Relaxed structures: Rb2CoSe2

In Rb2CoSe2, one Co atom in 6 was replaced by Mn or Fe. All runs used one cell of 30 atoms, in which the atoms and the lattice relaxed.

Rb2CoSe2 (Ibam), spin-polarized, not the ground state, relaxed in HSE06:
{"group": "Ibam", "cell": {"a": 7.234, "b": 13.743, "c": 6.584}, "sites": [["Co", "4a", 0, 0, 0.25], ["Rb", "8j", 0.1682, 0.3542, 0.5], ["Se", "8j", 0.1792, 0.0993, 0.5]]}

Mn substituting for Co in Rb2CoSe2 (Ibam), 1 in 6, spin-polarized, not the ground state, relaxed in HSE06:
{"group": "C2", "cell": {"a": 9.81, "b": 13.751, "c": 15.06, "beta": 103.44}, "sites": [["Co", "2b", 0, 0.2494, 0.5], ["Co", "4c", 0.1662, 0.7503, 0.8331], ["Co", "4c", 0.1668, 0.2496, 0.3332], ["Mn", "2a", 0, 0.7509, 0], ["Rb", "4c", 0.0284, 0.604, 0.6382], ["Rb", "4c", 0.0284, 0.3964, 0.1404], ["Rb", "4c", 0.1369, 0.1034, 0.693], ["Rb", "4c", 0.1397, 0.8964, 0.1961], ["Rb", "4c", 0.1934, 0.1049, 0.9721], ["Rb", "4c", 0.196, 0.895, 0.4733], ["Se", "4c", 0.0356, 0.3486, 0.6426], ["Se", "4c", 0.0384, 0.6499, 0.1478], ["Se", "4c", 0.1302, 0.8486, 0.6899], ["Se", "4c", 0.1313, 0.1508, 0.1902], ["Se", "4c", 0.2021, 0.1501, 0.4758], ["Se", "4c", 0.2089, 0.8519, 0.9754]]}

Mn substituting for Co in Rb2CoSe2 (Ibam), 1 in 6, spin-polarized, not the ground state, relaxed in PBEsol:
{"group": "C2", "cell": {"a": 9.51, "b": 13.558, "c": 14.456, "beta": 101.83}, "sites": [["Co", "2b", 0, 0.2494, 0.5], ["Co", "4c", 0.1672, 0.2498, 0.3323], ["Co", "4c", 0.1775, 0.7504, 0.823], ["Mn", "2a", 0, 0.7503, 0], ["Rb", "4c", 0.0239, 0.3972, 0.1393], ["Rb", "4c", 0.0304, 0.6028, 0.6381], ["Rb", "4c", 0.1302, 0.8944, 0.1904], ["Rb", "4c", 0.1415, 0.105, 0.6932], ["Rb", "4c", 0.1983, 0.8952, 0.4714], ["Rb", "4c", 0.2022, 0.1054, 0.976], ["Se", "4c", 0.0302, 0.6516, 0.1493], ["Se", "4c", 0.0333, 0.346, 0.641], ["Se", "4c", 0.1258, 0.1512, 0.1934], ["Se", "4c", 0.1332, 0.8484, 0.6857], ["Se", "4c", 0.1988, 0.1528, 0.4746], ["Se", "4c", 0.2077, 0.85, 0.97]]}

Mn substituting for Co in Rb2CoSe2 (Ibam), 1 in 6, spin-polarized, not the ground state, relaxed in r2SCAN:
{"group": "C2", "cell": {"a": 9.711, "b": 13.742, "c": 14.891, "beta": 103.24}, "sites": [["Co", "2b", 0, 0.2494, 0.5], ["Co", "4c", 0.1663, 0.7503, 0.8329], ["Co", "4c", 0.1668, 0.2497, 0.3333], ["Mn", "2a", 0, 0.7507, 0], ["Rb", "4c", 0.0281, 0.396, 0.1409], ["Rb", "4c", 0.029, 0.6043, 0.6379], ["Rb", "4c", 0.1364, 0.1036, 0.6927], ["Rb", "4c", 0.1387, 0.8965, 0.1956], ["Rb", "4c", 0.1944, 0.1047, 0.9726], ["Rb", "4c", 0.1967, 0.8949, 0.4734], ["Se", "4c", 0.0346, 0.3486, 0.642], ["Se", "4c", 0.0372, 0.6497, 0.1479], ["Se", "4c", 0.1315, 0.8485, 0.6903], ["Se", "4c", 0.1324, 0.1511, 0.191], ["Se", "4c", 0.2009, 0.1503, 0.4754], ["Se", "4c", 0.2084, 0.8519, 0.9747]]}

Fe substituting for Co in Rb2CoSe2 (Ibam), 1 in 6, spin-polarized, not the ground state, relaxed in HSE06:
{"group": "C2", "cell": {"a": 9.797, "b": 13.739, "c": 15.06, "beta": 103.65}, "sites": [["Co", "2b", 0, 0.2499, 0.5], ["Co", "4c", 0.1659, 0.2498, 0.3334], ["Co", "4c", 0.1679, 0.7501, 0.8326], ["Fe", "2a", 0, 0.7503, 0], ["Rb", "4c", 0.0276, 0.396, 0.1404], ["Rb", "4c", 0.0295, 0.6042, 0.6383], ["Rb", "4c", 0.1373, 0.8964, 0.1946], ["Rb", "4c", 0.1383, 0.1039, 0.6934], ["Rb", "4c", 0.1952, 0.8954, 0.4728], ["Rb", "4c", 0.1955, 0.1041, 0.9726], ["Se", "4c", 0.0347, 0.651, 0.1456], ["Se", "4c", 0.0367, 0.3491, 0.6429], ["Se", "4c", 0.1291, 0.1508, 0.1904], ["Se", "4c", 0.1313, 0.8491, 0.6896], ["Se", "4c", 0.2023, 0.1505, 0.4763], ["Se", "4c", 0.2058, 0.8495, 0.9748]]}

Fe substituting for Co in Rb2CoSe2 (Ibam), 1 in 6, spin-polarized, not the ground state, relaxed in PBEsol:
{"group": "C2", "cell": {"a": 9.489, "b": 13.535, "c": 14.432, "beta": 101.92}, "sites": [["Co", "2b", 0, 0.2504, 0.5], ["Co", "4c", 0.1689, 0.7498, 0.8294], ["Co", "4c", 0.1783, 0.2502, 0.3238], ["Fe", "2a", 0, 0.7495, 0], ["Rb", "4c", 0.0255, 0.6036, 0.6385], ["Rb", "4c", 0.0301, 0.3964, 0.1394], ["Rb", "4c", 0.1308, 0.1063, 0.69], ["Rb", "4c", 0.1415, 0.8942, 0.194], ["Rb", "4c", 0.1971, 0.1033, 0.9721], ["Rb", "4c", 0.2026, 0.8961, 0.4754], ["Se", "4c", 0.0252, 0.3457, 0.6423], ["Se", "4c", 0.0357, 0.6521, 0.1436], ["Se", "4c", 0.1245, 0.8498, 0.6916], ["Se", "4c", 0.1328, 0.1501, 0.1875], ["Se", "4c", 0.1995, 0.1556, 0.4708], ["Se", "4c", 0.2025, 0.8469, 0.9752]]}

Fe substituting for Co in Rb2CoSe2 (Ibam), 1 in 6, spin-polarized, not the ground state, relaxed in r2SCAN:
{"group": "C2", "cell": {"a": 9.679, "b": 13.733, "c": 14.815, "beta": 102.96}, "sites": [["Co", "2b", 0, 0.2499, 0.5], ["Co", "4c", 0.1633, 0.75, 0.8361], ["Co", "4c", 0.1682, 0.2499, 0.3325], ["Fe", "2a", 0, 0.7502, 0], ["Rb", "4c", 0.0289, 0.6043, 0.6397], ["Rb", "4c", 0.0319, 0.3961, 0.1407], ["Rb", "4c", 0.1345, 0.1044, 0.6929], ["Rb", "4c", 0.1397, 0.8962, 0.1963], ["Rb", "4c", 0.1929, 0.1038, 0.9726], ["Rb", "4c", 0.1962, 0.8951, 0.474], ["Se", "4c", 0.034, 0.349, 0.6425], ["Se", "4c", 0.0399, 0.651, 0.1435], ["Se", "4c", 0.1308, 0.8491, 0.6926], ["Se", "4c", 0.1346, 0.1509, 0.19], ["Se", "4c", 0.202, 0.1508, 0.4755], ["Se", "4c", 0.2046, 0.8492, 0.9785]]}
